Relaxed structures: HfSiO4

In HfSiO4, a fraction x of the Hf atoms was replaced by Ge. Every composition used one cell of 12 atoms with 2 of these sites, and the atoms and the lattice relaxed.

HfSiO4 (I-4m2), relaxed in PBEsol (VASP):
{"group": "I-4m2", "cell": {"a": 3.712, "c": 9.773}, "sites": [["Hf", "2c", 0, 0.5, 0.25], ["O", "4e", 0, 0, 0.1786], ["O", "4f", 0, 0.5, 0.0298], ["Si", "2a", 0, 0, 0]]}

GeSiO4 (F222), relaxed in PBEsol (VASP):
{"group": "F222", "cell": {"a": 5.096, "b": 5.097, "c": 8.852}, "sites": [["Ge", "4d", 0.25, 0.25, 0.75], ["O", "8g", 0, 0, 0.1981], ["O", "8h", 0.25, 0.25, 0.5354], ["Si", "4a", 0, 0, 0]]}

GeSiO4 (started in F222), relaxed in r2SCAN (VASP):
{"group": "I-4m2", "cell": {"a": 3.602, "c": 8.817}, "sites": [["Ge", "2c", 0, 0.5, 0.25], ["O", "4e", 0, 0, 0.1981], ["O", "4f", 0, 0.5, 0.0344], ["Si", "2a", 0, 0, 0]]}
